Relaxed structures: Mg3ZnO4

Biaxial strain was applied to Mg3ZnO4 in the (001) plane. Positive strain is tensile. The atoms and the rest of the lattice relaxed, so that the only stress is the imposed one.

Mg3ZnO4 (Pm-3m), relaxed in PBEsol+D3(BJ) (SIESTA):
{"group": "Pm-3m", "cell": {"a": 4.211}, "sites": [["Mg", "3c", 0, 0.5, 0.5], ["O", "1b", 0.5, 0.5, 0.5], ["O", "3d", 0, 0, 0.5], ["Zn", "1a", 0, 0, 0]]}

Mg3ZnO4 (Pm-3m), -1% biaxial strain in the (001) plane, relaxed in PBEsol (Quantum ESPRESSO):
{"group": "P4/mmm", "cell": {"a": 4.187, "c": 4.262}, "sites": [["Mg", "1c", 0.5, 0.5, 0], ["Mg", "2e", 0, 0.5, 0.5], ["O", "1b", 0, 0, 0.5], ["O", "1d", 0.5, 0.5, 0.5], ["O", "2f", 0, 0.5, 0], ["Zn", "1a", 0, 0, 0]]}

Mg3ZnO4 (Pm-3m), -1% biaxial strain in the (001) plane, relaxed in PBEsol+D3(BJ) (SIESTA):
{"group": "P4/mmm", "cell": {"a": 4.169, "c": 4.235}, "sites": [["Mg", "1c", 0.5, 0.5, 0], ["Mg", "2e", 0, 0.5, 0.5], ["O", "1b", 0, 0, 0.5], ["O", "1d", 0.5, 0.5, 0.5], ["O", "2f", 0, 0.5, 0], ["Zn", "1a", 0, 0, 0]]}

Mg3ZnO4 (Pm-3m), -2% biaxial strain in the (001) plane, relaxed in PBEsol (Quantum ESPRESSO):
{"group": "P4/mmm", "cell": {"a": 4.145, "c": 4.297}, "sites": [["Mg", "1c", 0.5, 0.5, 0], ["Mg", "2e", 0, 0.5, 0.5], ["O", "1b", 0, 0, 0.5], ["O", "1d", 0.5, 0.5, 0.5], ["O", "2f", 0, 0.5, 0], ["Zn", "1a", 0, 0, 0]]}

Mg3ZnO4 (Pm-3m), -2% biaxial strain in the (001) plane, relaxed in PBE (VASP):
{"group": "P4/mmm", "cell": {"a": 4.187, "c": 4.346}, "sites": [["Mg", "1c", 0.5, 0.5, 0], ["Mg", "2e", 0, 0.5, 0.5], ["O", "1b", 0, 0, 0.5], ["O", "1d", 0.5, 0.5, 0.5], ["O", "2f", 0, 0.5, 0], ["Zn", "1a", 0, 0, 0]]}

Mg3ZnO4 (Pm-3m), -2% biaxial strain in the (001) plane, relaxed in r2SCAN (VASP):
{"group": "P4/mmm", "cell": {"a": 4.132, "c": 4.282}, "sites": [["Mg", "1c", 0.5, 0.5, 0], ["Mg", "2e", 0, 0.5, 0.5], ["O", "1b", 0, 0, 0.5], ["O", "1d", 0.5, 0.5, 0.5], ["O", "2f", 0, 0.5, 0], ["Zn", "1a", 0, 0, 0]]}

Mg3ZnO4 (Pm-3m), -2% biaxial strain in the (001) plane, relaxed in PBEsol+D3(BJ) (SIESTA):
{"group": "P4/mmm", "cell": {"a": 4.127, "c": 4.261}, "sites": [["Mg", "1c", 0.5, 0.5, 0], ["Mg", "2e", 0, 0.5, 0.5], ["O", "1b", 0, 0, 0.5], ["O", "1d", 0.5, 0.5, 0.5], ["O", "2f", 0, 0.5, 0], ["Zn", "1a", 0, 0, 0]]}

Mg3ZnO4 (Pm-3m), -3% biaxial strain in the (001) plane, relaxed in PBEsol (Quantum ESPRESSO):
{"group": "P4/mmm", "cell": {"a": 4.103, "c": 4.334}, "sites": [["Mg", "1c", 0.5, 0.5, 0], ["Mg", "2e", 0, 0.5, 0.5], ["O", "1b", 0, 0, 0.5], ["O", "1d", 0.5, 0.5, 0.5], ["O", "2f", 0, 0.5, 0], ["Zn", "1a", 0, 0, 0]]}

Mg3ZnO4 (Pm-3m), -3% biaxial strain in the (001) plane, relaxed in PBE (VASP):
{"group": "P4/mmm", "cell": {"a": 4.145, "c": 4.387}, "sites": [["Mg", "1c", 0.5, 0.5, 0], ["Mg", "2e", 0, 0.5, 0.5], ["O", "1b", 0, 0, 0.5], ["O", "1d", 0.5, 0.5, 0.5], ["O", "2f", 0, 0.5, 0], ["Zn", "1a", 0, 0, 0]]}

Mg3ZnO4 (Pm-3m), -3% biaxial strain in the (001) plane, relaxed in r2SCAN (VASP):
{"group": "P4/mmm", "cell": {"a": 4.09, "c": 4.318}, "sites": [["Mg", "1c", 0.5, 0.5, 0], ["Mg", "2e", 0, 0.5, 0.5], ["O", "1b", 0, 0, 0.5], ["O", "1d", 0.5, 0.5, 0.5], ["O", "2f", 0, 0.5, 0], ["Zn", "1a", 0, 0, 0]]}

Mg3ZnO4 (Pm-3m), -3% biaxial strain in the (001) plane, relaxed in PBEsol+D3(BJ) (SIESTA):
{"group": "P4/mmm", "cell": {"a": 4.085, "c": 4.29}, "sites": [["Mg", "1c", 0.5, 0.5, 0], ["Mg", "2e", 0, 0.5, 0.5], ["O", "1b", 0, 0, 0.5], ["O", "1d", 0.5, 0.5, 0.5], ["O", "2f", 0, 0.5, 0], ["Zn", "1a", 0, 0, 0]]}

Mg3ZnO4 (Pm-3m), -3% biaxial strain in the (001) plane, other dimensions held, relaxed in PBEsol (Quantum ESPRESSO):
{"group": "P4/mmm", "cell": {"a": 4.103, "c": 4.23}, "sites": [["Mg", "1c", 0.5, 0.5, 0], ["Mg", "2e", 0, 0.5, 0.5], ["O", "1b", 0, 0, 0.5], ["O", "1d", 0.5, 0.5, 0.5], ["O", "2f", 0, 0.5, 0], ["Zn", "1a", 0, 0, 0]]}

Mg3ZnO4 (Pm-3m), -3% biaxial strain in the (001) plane, other dimensions held, relaxed in PBE (VASP):
{"group": "P4/mmm", "cell": {"a": 4.145, "c": 4.273}, "sites": [["Mg", "1c", 0.5, 0.5, 0], ["Mg", "2e", 0, 0.5, 0.5], ["O", "1b", 0, 0, 0.5], ["O", "1d", 0.5, 0.5, 0.5], ["O", "2f", 0, 0.5, 0], ["Zn", "1a", 0, 0, 0]]}

Mg3ZnO4 (Pm-3m), -3% biaxial strain in the (001) plane, other dimensions held, relaxed in r2SCAN (VASP):
{"group": "P4/mmm", "cell": {"a": 4.09, "c": 4.217}, "sites": [["Mg", "1c", 0.5, 0.5, 0], ["Mg", "2e", 0, 0.5, 0.5], ["O", "1b", 0, 0, 0.5], ["O", "1d", 0.5, 0.5, 0.5], ["O", "2f", 0, 0.5, 0], ["Zn", "1a", 0, 0, 0]]}

Mg3ZnO4 (Pm-3m), -3% biaxial strain in the (001) plane, other dimensions held, relaxed in PBEsol+D3(BJ) (SIESTA):
{"group": "P4/mmm", "cell": {"a": 4.085, "c": 4.211}, "sites": [["Mg", "1c", 0.5, 0.5, 0], ["Mg", "2e", 0, 0.5, 0.5], ["O", "1b", 0, 0, 0.5], ["O", "1d", 0.5, 0.5, 0.5], ["O", "2f", 0, 0.5, 0], ["Zn", "1a", 0, 0, 0]]}
